Hexagonal VCr3B8 from first principles

This crystal was modelled from VB2 (P6/mmm) by replacing 75% of the V by Cr in an ordered pattern.

Method
The geometry is from r2SCAN (500 eV cutoff) under symmetry constraints. Values from the hybrid HSE06 and PBEsol follow a separate relaxation.

Computing times, on virtual CPUs of a shared AMD EPYC server
Method | k-points | One run
r2SCAN | 11×7×7 | 69 s on 1 CPU
PBEsol | 11×7×7 | 41 s on 1 CPU
HSE06 | 10×7×7 | 61 s on 12 CPUs
PBEsol+DMFT (w2dynamics) | 16×10×10 | not given
One run is the wall time to compute the 12-atom cell from scratch, at fixed geometry with those k-points, plus any analysis of its bands, orbitals and charges, which differs between methods. DMFT's k-points and times are for primitive cells, which can have fewer atoms, and one run covers its bands and all the iterations of its loop.

r2SCAN tends to overstate a metal's moments. HSE06 tends to make a metal's bands too wide and its moments too large, so a GGA is often nearer to measurement. The density of states is a broadened average over interpolated bands, and can be 20% or more from the value at the Fermi level itself. Bulk VCr3B8 was computed with parallel spins. At its relaxed geometry under PBEsol, the lower of two antiparallel starts ends within 15 meV per magnetic atom, so the true order is left open. That test may not hold for r2SCAN, which finds much larger moments.

Structure
data_VCr3B8
_symmetry_space_group_name_H-M 'P6/mmm'
_symmetry_Int_Tables_number 191
_cell_length_a 5.953
_cell_length_b 5.953
_cell_length_c 3.055
_cell_angle_alpha 90
_cell_angle_beta 90
_cell_angle_gamma 120
loop_
_atom_site_label
_atom_site_fract_x
_atom_site_fract_y
_atom_site_fract_z
B1 0.1675 0.335 0.5
B2 0.3333 0.6667 0.5
Cr1 0 0.5 0
V1 0 0 0

Properties
Property | r2SCAN | HSE06 | PBEsol
Formation energy (eV/atom) | −0.455 | −0.402 | −0.482
Spin moment per atom (μB) | 0.49 | 0.54 | 0.19
Volume per atom (Å³) | 7.81 | 7.83 | 7.48
Bulk modulus (GPa) | n/a | n/a | 273
Density of states within 0.4 eV of E_F (states/eV per atom) | 0.32 | 0.20 | 0.61
Shear modulus (GPa) | n/a | n/a | 185

It has no band gap in r2SCAN, and the states at the Fermi level are mainly Cr d and V d. It has none in HSE06 either. Dynamical mean-field theory (PBEsol+DMFT in w2dynamics; U = 4.5 eV and J = 0.7 eV on Cr d; U = 4.9 eV and J = 0.64 eV on V d) describes the paramagnet at 600 K. Such results depend on U and J. The paramagnet is a metal whose quasiparticles are damped, so its mass enhancement is rough. It has a mass enhancement of 2.2 and unscreened d moments of up to 1.0 μB.

Stability
At 0 K, r2SCAN finds no imaginary vibration at the zone centre. Its r2SCAN energy of mixing from VB2 and CrB2 in the P6/mmm structure is −4 meV/atom.